Relaxed structures: Ti2Br5I

In Ti2Br5I, a fraction x of the Ti atoms was replaced by Hf. Every composition used one cell of 16 atoms with 4 of these sites, and the atoms and the lattice relaxed.

Ti2Br5I (Amm2), relaxed in r2SCAN+D3(BJ):
{"group": "Amm2", "cell": {"a": 6.03, "b": 11.461, "c": 6.871}, "sites": [["Br", "2a", 0, 0, 0.3138], ["Br", "4d", 0, 0.1624, 0.8565], ["Br", "4e", 0.5, 0.1525, 0.149], ["I", "2b", 0.5, 0, 0.6719], ["Ti", "4c", 0.2269, 0, 0.0032]]}

HfTi3Br10I2 (Cm), spin-polarized, relaxed in rVV10:
{"group": "Cm", "cell": {"a": 14.188, "b": 11.427, "c": 6.86, "beta": 118.87}, "sites": [["Br", "2a", 0.0027, 0, 0.3178], ["Br", "2a", 0.4975, 0, 0.8135], ["Br", "4b", 0.0027, 0.1628, 0.8567], ["Br", "4b", 0.2471, 0.1597, 0.4051], ["Br", "4b", 0.254, 0.3396, 0.91], ["Br", "4b", 0.4961, 0.1633, 0.3509], ["Hf", "2a", 0.1242, 0.5, 0.6271], ["I", "2a", 0.2472, 0, 0.9074], ["I", "2a", 0.2535, 0.5, 0.4116], ["Ti", "2a", 0.1242, 0, 0.1277], ["Ti", "2a", 0.3648, 0, 0.3681], ["Ti", "2a", 0.3862, 0.5, 0.8878]]}

HfTiBr5I (Cm), spin-polarized, relaxed in r2SCAN+D3(BJ):
{"group": "Cm", "cell": {"a": 6.919, "b": 11.573, "c": 6.429, "beta": 90.53}, "sites": [["Br", "2a", 0.3092, 0, 0.9952], ["Br", "4b", 0.1522, 0.1572, 0.5044], ["Br", "4b", 0.3587, 0.3412, 0.9967], ["Hf", "2a", 0.0038, 0, 0.7508], ["I", "2a", 0.1648, 0.5, 0.5015], ["Ti", "2a", 0.0035, 0, 0.2503]]}

HfTiBr5I (Cm), spin-polarized, relaxed in rVV10 (doubtful):
{"group": "Cm", "cell": {"a": 6.905, "b": 11.496, "c": 6.235, "beta": 90.12}, "sites": [["Br", "2a", 0.1829, 0.5, 0.0015], ["Br", "4b", 0.1467, 0.1641, 0.0047], ["Br", "4b", 0.3415, 0.3388, 0.4953], ["Hf", "2a", 0.4969, 0.5, 0.7514], ["I", "2a", 0.3426, 0, 0.4974], ["Ti", "2a", 0.498, 0.5, 0.2497]]}

Hf3TiBr10I2 (Cm), spin-polarized, relaxed in rVV10 (doubtful):
{"group": "Cm", "cell": {"a": 14.297, "b": 11.56, "c": 6.961, "beta": 119.13}, "sites": [["Br", "2a", 0.0005, 0, 0.3189], ["Br", "2a", 0.5, 0, 0.8192], ["Br", "4b", 0, 0.3328, 0.3516], ["Br", "4b", 0.2502, 0.1639, 0.4107], ["Br", "4b", 0.2511, 0.3389, 0.9115], ["Br", "4b", 0.4985, 0.3359, 0.8508], ["Hf", "2a", 0.1208, 0, 0.1246], ["Hf", "2a", 0.1283, 0.5, 0.6289], ["Hf", "2a", 0.3753, 0, 0.3765], ["I", "2a", 0.2495, 0, 0.9035], ["I", "2a", 0.251, 0.5, 0.4073], ["Ti", "2a", 0.375, 0.5, 0.878]]}

Hf2Br5I (Amm2), relaxed in r2SCAN+D3(BJ):
{"group": "Amm2", "cell": {"a": 6.195, "b": 11.743, "c": 7.079}, "sites": [["Br", "2a", 0, 0, 0.3076], ["Br", "4d", 0, 0.1621, 0.8573], ["Br", "4e", 0.5, 0.1605, 0.161], ["Hf", "4c", 0.2586, 0, 0.0005], ["I", "2b", 0.5, 0, 0.6579]]}

Hf2Br5I (Amm2), relaxed in rVV10:
{"group": "Amm2", "cell": {"a": 6.217, "b": 11.63, "c": 7.0}, "sites": [["Br", "2a", 0, 0, 0.3207], ["Br", "4d", 0, 0.1678, 0.8508], ["Br", "4e", 0.5, 0.1639, 0.1632], ["Hf", "4c", 0.2499, 0, 0.0012], ["I", "2b", 0.5, 0, 0.6521]]}
